Tetragonal SrAl3Si from first principles

The starting structure is a calculated one from the Alexandria database (agm005806917).

Structure relaxed by r2SCAN in our DFT code. Relaxed separately: the hybrid HSE06 (our DFT code).

Computing times, on virtual CPUs of a shared AMD EPYC server
Method | k-points | One run
r2SCAN (our DFT code) | 9×9×9 | 40 s on 1 CPU
LAK (VASP) | 9×9×9 | not given
MS-PBEl (VASP) | 9×9×9 | not given
HSE06 (our DFT code) | 7×7×7 | 68 s on 2 CPUs
HISS (our DFT code) | 7×7×7 | 55 s on 2 CPUs
One run is the wall time to compute the 5-atom cell from scratch, at fixed geometry with those k-points, plus any analysis of its bands, orbitals and charges, which differs between methods.

The plasma energy is the unscreened one, from the bands' slopes on the Fermi surface, which was sampled on a fine grid of its own, and not on the k-mesh. It is not the plasmon's energy, which is shifted by transitions between bands. Among metals that have been measured, Drude fits to optical data mostly come within 10% of such values for simple and noble metals. They are up to about 40% lower for transition metals and their compounds, and lower still for strongly correlated ones. The mean over directions is a root mean square, and can be far from the value in any one direction: here the values in the basal plane and along c differ by a factor of up to 2.2. The resistivity is only the part that phonons cause in a perfect, ordered crystal, by the Boltzmann equation with harmonic phonons and no thermal expansion. In tests, half of 74 compounds measured 1.1 to 2 times r2SCAN's value, or 1.2 to 2.1 times PBEsol's, in part from their defects. A quarter measured more, carbides often several times as much, and a few about a third less than was computed. The mean over directions is the inverse of the mean conductivity, and is near a polycrystal's value. HSE06 tends to make a metal's bands too wide and its moments too large, so a GGA is often nearer to measurement.

Property | r2SCAN | HSE06
Formation energy (eV/atom) | −0.265 | −0.242
Volume per atom (Å³) | 21.24 | 21.27
Resistivity from phonons at 300 K (mean over directions), in μΩ cm | 19.2 | n/a
Drude plasma energy (mean over directions), in eV | 5.17 | n/a

It has no band gap in r2SCAN. It has none in HSE06 or HISS either. Local-orbital BLYP in the program SIESTA disagrees on the volume per atom, giving 23.04 Å³.

At 0 K, r2SCAN finds no imaginary vibration in a supercell of 135 atoms.

data_SrAl3Si
_symmetry_space_group_name_H-M 'I4mm'
_symmetry_Int_Tables_number 107
_cell_length_a 4.485
_cell_length_b 4.485
_cell_length_c 10.56
_cell_angle_alpha 90
_cell_angle_beta 90
_cell_angle_gamma 90
loop_
_atom_site_label
_atom_site_fract_x
_atom_site_fract_y
_atom_site_fract_z
Al1 0 0 0.6215
Al2 0 0.5 0.2547
Si1 0 0 0.3805
Sr1 0 0 0.9995